Relaxed structures: B3As2Sb

Hydrostatic pressure was applied to B3As2Sb. The atoms and the lattice relaxed at each pressure.

B3As2Sb (I-4m2), relaxed in WC (Quantum ESPRESSO):
{"group": "I-4m2", "cell": {"a": 3.485, "c": 14.827}, "sites": [["As", "4e", 0, 0, 0.3293], ["B", "2c", 0, 0.5, 0.25], ["B", "4f", 0, 0.5, 0.5924], ["Sb", "2a", 0, 0, 0]]}

B3As2Sb (I-4m2), relaxed in rMS-RPBEl (VASP):
{"group": "I-4m2", "cell": {"a": 3.512, "c": 14.956}, "sites": [["As", "4e", 0, 0, 0.3293], ["B", "2c", 0, 0.5, 0.25], ["B", "4f", 0, 0.5, 0.5927], ["Sb", "2a", 0, 0, 0]]}

B3As2Sb (I-4m2), at 2.5 GPa, relaxed in r2SCAN (VASP):
{"group": "I-4m2", "cell": {"a": 3.472, "c": 14.785}, "sites": [["As", "4e", 0, 0, 0.3292], ["B", "2c", 0, 0.5, 0.25], ["B", "4f", 0, 0.5, 0.5928], ["Sb", "2a", 0, 0, 0]]}

B3As2Sb (I-4m2), at 2.5 GPa, relaxed in PBEsol (VASP):
{"group": "I-4m2", "cell": {"a": 3.463, "c": 14.742}, "sites": [["As", "4e", 0, 0, 0.3292], ["B", "2c", 0, 0.5, 0.25], ["B", "4f", 0, 0.5, 0.593], ["Sb", "2a", 0, 0, 0]]}

B3As2Sb (I-4m2), at 2.5 GPa, relaxed in rMS-RPBEl (VASP):
{"group": "I-4m2", "cell": {"a": 3.488, "c": 14.861}, "sites": [["As", "4e", 0, 0, 0.3292], ["B", "2c", 0, 0.5, 0.25], ["B", "4f", 0, 0.5, 0.5928], ["Sb", "2a", 0, 0, 0]]}

B3As2Sb (I-4m2), at 5 GPa, relaxed in r2SCAN (VASP):
{"group": "I-4m2", "cell": {"a": 3.452, "c": 14.7}, "sites": [["As", "4e", 0, 0, 0.3292], ["B", "2c", 0, 0.5, 0.25], ["B", "4f", 0, 0.5, 0.5929], ["Sb", "2a", 0, 0, 0]]}

B3As2Sb (I-4m2), at 5 GPa, relaxed in PBEsol (VASP):
{"group": "I-4m2", "cell": {"a": 3.442, "c": 14.657}, "sites": [["As", "4e", 0, 0, 0.3291], ["B", "2c", 0, 0.5, 0.25], ["B", "4f", 0, 0.5, 0.5931], ["Sb", "2a", 0, 0, 0]]}

B3As2Sb (I-4m2), at 5 GPa, relaxed in rMS-RPBEl (VASP):
{"group": "I-4m2", "cell": {"a": 3.467, "c": 14.773}, "sites": [["As", "4e", 0, 0, 0.3292], ["B", "2c", 0, 0.5, 0.25], ["B", "4f", 0, 0.5, 0.593], ["Sb", "2a", 0, 0, 0]]}

B3As2Sb (I-4m2), at 10 GPa, relaxed in r2SCAN (VASP):
{"group": "I-4m2", "cell": {"a": 3.415, "c": 14.548}, "sites": [["As", "4e", 0, 0, 0.3291], ["B", "2c", 0, 0.5, 0.25], ["B", "4f", 0, 0.5, 0.5932], ["Sb", "2a", 0, 0, 0]]}

B3As2Sb (I-4m2), at 10 GPa, relaxed in PBEsol (VASP):
{"group": "I-4m2", "cell": {"a": 3.405, "c": 14.505}, "sites": [["As", "4e", 0, 0, 0.3291], ["B", "2c", 0, 0.5, 0.25], ["B", "4f", 0, 0.5, 0.5933], ["Sb", "2a", 0, 0, 0]]}

B3As2Sb (I-4m2), at 10 GPa, relaxed in WC (Quantum ESPRESSO):
{"group": "I-4m2", "cell": {"a": 3.405, "c": 14.499}, "sites": [["As", "4e", 0, 0, 0.3292], ["B", "2c", 0, 0.5, 0.25], ["B", "4f", 0, 0.5, 0.5928], ["Sb", "2a", 0, 0, 0]]}

B3As2Sb (I-4m2), at 10 GPa, relaxed in rMS-RPBEl (VASP):
{"group": "I-4m2", "cell": {"a": 3.429, "c": 14.616}, "sites": [["As", "4e", 0, 0, 0.3291], ["B", "2c", 0, 0.5, 0.25], ["B", "4f", 0, 0.5, 0.5932], ["Sb", "2a", 0, 0, 0]]}
